Relaxed structures: C

A uniaxial stress strained pure C along [001]. Positive strain is tensile. The atoms and the rest of the lattice relaxed, so that the only stress is the imposed one.

C (Fd-3m), relaxed in PBEsol (GPAW):
{"group": "Fd-3m", "origin": 2, "cell": {"a": 3.551}, "sites": [["C", "8b", 0.125, 0.125, 0.625]]}

C (Fd-3m), relaxed in RPBE (VASP):
{"group": "Fd-3m", "origin": 2, "cell": {"a": 3.59}, "sites": [["C", "8a", 0.125, 0.125, 0.125]]}

C (Fd-3m), -0.8% uniaxial strain along [001], relaxed in PBEsol (GPAW):
{"group": "I4_1/amd", "origin": 2, "cell": {"a": 2.513, "c": 3.523}, "sites": [["C", "4b", 0, 0.25, 0.375]]}

C (Fd-3m), -0.8% uniaxial strain along [001], relaxed in RPBE (VASP):
{"group": "I4_1/amd", "origin": 2, "cell": {"a": 2.541, "c": 3.561}, "sites": [["C", "4b", 0, 0.25, 0.375]]}

C (Fd-3m), -0.8% uniaxial strain along [001], relaxed in PBE (CP2K):
{"group": "I4_1/amd", "origin": 2, "cell": {"a": 2.53, "c": 3.546}, "sites": [["C", "4b", 0, 0.25, 0.375]]}

C (Fd-3m), +0.8% uniaxial strain along [001], relaxed in PBEsol (GPAW):
{"group": "I4_1/amd", "origin": 2, "cell": {"a": 2.509, "c": 3.58}, "sites": [["C", "4b", 0, 0.25, 0.375]]}

C (Fd-3m), +0.8% uniaxial strain along [001], relaxed in RPBE (VASP):
{"group": "I4_1/amd", "origin": 2, "cell": {"a": 2.537, "c": 3.619}, "sites": [["C", "4b", 0, 0.25, 0.375]]}

C (Fd-3m), +0.8% uniaxial strain along [001], relaxed in PBE (CP2K):
{"group": "I4_1/amd", "origin": 2, "cell": {"a": 2.526, "c": 3.604}, "sites": [["C", "4b", 0, 0.25, 0.375]]}

C (Fd-3m), +1.6% uniaxial strain along [001], relaxed in PBEsol (GPAW):
{"group": "I4_1/amd", "origin": 2, "cell": {"a": 2.507, "c": 3.608}, "sites": [["C", "4b", 0, 0.25, 0.375]]}

C (Fd-3m), +1.6% uniaxial strain along [001], relaxed in RPBE (VASP):
{"group": "I4_1/amd", "origin": 2, "cell": {"a": 2.535, "c": 3.647}, "sites": [["C", "4b", 0, 0.25, 0.375]]}

C (Fd-3m), +1.6% uniaxial strain along [001], relaxed in r2SCAN (VASP):
{"group": "I4_1/amd", "origin": 2, "cell": {"a": 2.515, "c": 3.619}, "sites": [["C", "4b", 0, 0.25, 0.375]]}

C (Fd-3m), +1.6% uniaxial strain along [001], relaxed in PBE (CP2K):
{"group": "I4_1/amd", "origin": 2, "cell": {"a": 2.524, "c": 3.632}, "sites": [["C", "4b", 0, 0.25, 0.375]]}

C (Fd-3m), +1.6% uniaxial strain along [001], other dimensions held, relaxed in PBEsol (GPAW):
{"group": "I4_1/amd", "origin": 2, "cell": {"a": 2.511, "c": 3.608}, "sites": [["C", "4b", 0, 0.25, 0.375]]}

C (Fd-3m), +1.6% uniaxial strain along [001], other dimensions held, relaxed in RPBE (VASP):
{"group": "I4_1/amd", "origin": 2, "cell": {"a": 2.539, "c": 3.647}, "sites": [["C", "4b", 0, 0.25, 0.375]]}

C (Fd-3m), +1.6% uniaxial strain along [001], other dimensions held, relaxed in PBE (CP2K):
{"group": "I4_1/amd", "origin": 2, "cell": {"a": 2.528, "c": 3.632}, "sites": [["C", "4b", 0, 0.25, 0.375]]}
